Computed properties of CaMgFeH6 (F-43m)

The starting structure is that of Mg2FeH6 (Fm-3m), with half of the Mg replaced by Ca in one ordered arrangement.

Method
PBEsol: plane-wave DFT (GPAW), gave the structure
G0W0@PBE: many-body GW (VASP), at the PBEsol geometry
SevenNet-0: machine-learned potential, relaxed for itself

Computing times, on virtual CPUs of a shared server
Method | k-points | One run
PBEsol (GPAW) | 7×7×7 | 53 s on 1 CPU
r2SCAN (VASP) | 7×7×7 | not given
HSEsol (VASP) | 4×4×4 | not given
G0W0@PBE (VASP) | 3×3×3 | not given
SevenNet-0 | n/a | under 1 s on 1 CPU
One run is the wall time to compute the 9-atom cell from scratch, at fixed geometry with those k-points, plus any analysis of its bands, orbitals and charges, which differs between methods.

The G0W0@PBE k-mesh misses a band edge, which was reached by a step of 0.38 eV along the PBEsol bands. The properties listed below are for a state with no moment on Fe.

Structure
data_CaMgFeH6
_symmetry_space_group_name_H-M 'F-43m'
_symmetry_Int_Tables_number 216
_cell_length_a 6.65
_cell_length_b 6.65
_cell_length_c 6.65
_cell_angle_alpha 90
_cell_angle_beta 90
_cell_angle_gamma 90
loop_
_atom_site_label
_atom_site_fract_x
_atom_site_fract_y
_atom_site_fract_z
H1 0 0 0.2373
Mg1 0.25 0.25 0.75
Ca1 0.25 0.25 0.25
Fe1 0 0 0

Fe has 6 H at 1.58 Å.

Properties
Property | PBEsol | G0W0@PBE | SevenNet-0
Band gap (eV) | 1.52 | 2.65 | n/a
Formation energy (eV/atom) | −0.480 | n/a | −0.460
Volume per atom (Å³) | 8.17 | n/a | 8.56

In PBEsol the gap is nearly direct; the valence edge is mainly Fe d; the conduction edge is mainly Fe d. The hybrid HSEsol in the program VASP disagrees on the band gap, giving 3.92 eV. LDA in the program VASP disagrees on the formation energy, giving −0.616 eV/atom.

Stability
At 0 K, PBEsol finds no imaginary vibration at the zone centre, though SevenNet-0 finds it unstable, with imaginary vibration at the zone centre (down to 345i cm⁻¹).